Crystal record: YZrIn4 (F-43m)

This crystal was derived from YScAl4 (F-43m) by replacing Sc by Zr, then replacing Al by In.

How was it computed?
The geometry is from r2SCAN (our DFT code, 500 eV cutoff) under symmetry constraints. Single-point runs followed with RPA@r2SCAN (VASP). Values from the hybrid HSE06 (our DFT code) and PBEsol (our DFT code) follow a separate relaxation.

Computing times, on virtual CPUs of a shared AMD EPYC server
Method | k-points | One run
r2SCAN (our DFT code) | 9×9×9 | 40 s on 1 CPU
PBEsol (our DFT code) | 9×9×9 | 28 s on 1 CPU
rSCAN (VASP) | 9×9×9 | not given
HSE06 (our DFT code) | 7×7×7 | 61 s on 6 CPUs
RPA@r2SCAN (VASP) | n/a | not given
One run is the wall time to compute the 6-atom cell from scratch, at fixed geometry with those k-points, plus any analysis of its bands, orbitals and charges, which differs between methods. The RPA's time for a cell covers about twenty starts of its program, on the primitive cell and several k-meshes, which count as one run.

The RPA's numerical error is about 5 meV per atom in a crystal with a clear gap and 15 in one without, or at times three times that, so it doesn't resolve smaller differences. HSE06 tends to make a metal's bands too wide and its moments too large, so a GGA is often nearer to measurement. The density of states is a broadened average over interpolated bands, and can be 20% or more from the value at the Fermi level itself.

What does the calculation predict?
Formation energy (eV/atom): r2SCAN gives −0.320, HSE06 gives −0.292, PBEsol gives −0.266, RPA@r2SCAN gives −0.283
Volume per atom (Å³): r2SCAN gives 23.56, HSE06 gives 23.52, PBEsol gives 22.91
Bulk modulus (GPa): HSE06 gives 79, PBEsol gives 81
Density of states at E_F (states/eV per atom): r2SCAN gives 0.48, HSE06 gives 0.40, PBEsol gives 0.51
Shear modulus (GPa): HSE06 gives 48, PBEsol gives 47
Debye temperature from elasticity (K): HSE06 gives 290, PBEsol gives 287
Highest phonon at Γ (cm⁻¹): r2SCAN gives 240, PBEsol gives 245

It has no band gap in r2SCAN, and the states at the Fermi level are mainly Zr d and Y d. It has none in HSE06 either.

What is known of its stability?
At 0 K, r2SCAN finds a vibration that is very soft or unstable.

Where are the atoms?
The crystal is cubic, F-43m (No. 216), with a = 8.269 Å. Its sites are In 16e (0.125, 0.125, 0.625); Zr 4c (1/4, 1/4, 1/4); Y 4a (0, 0, 0).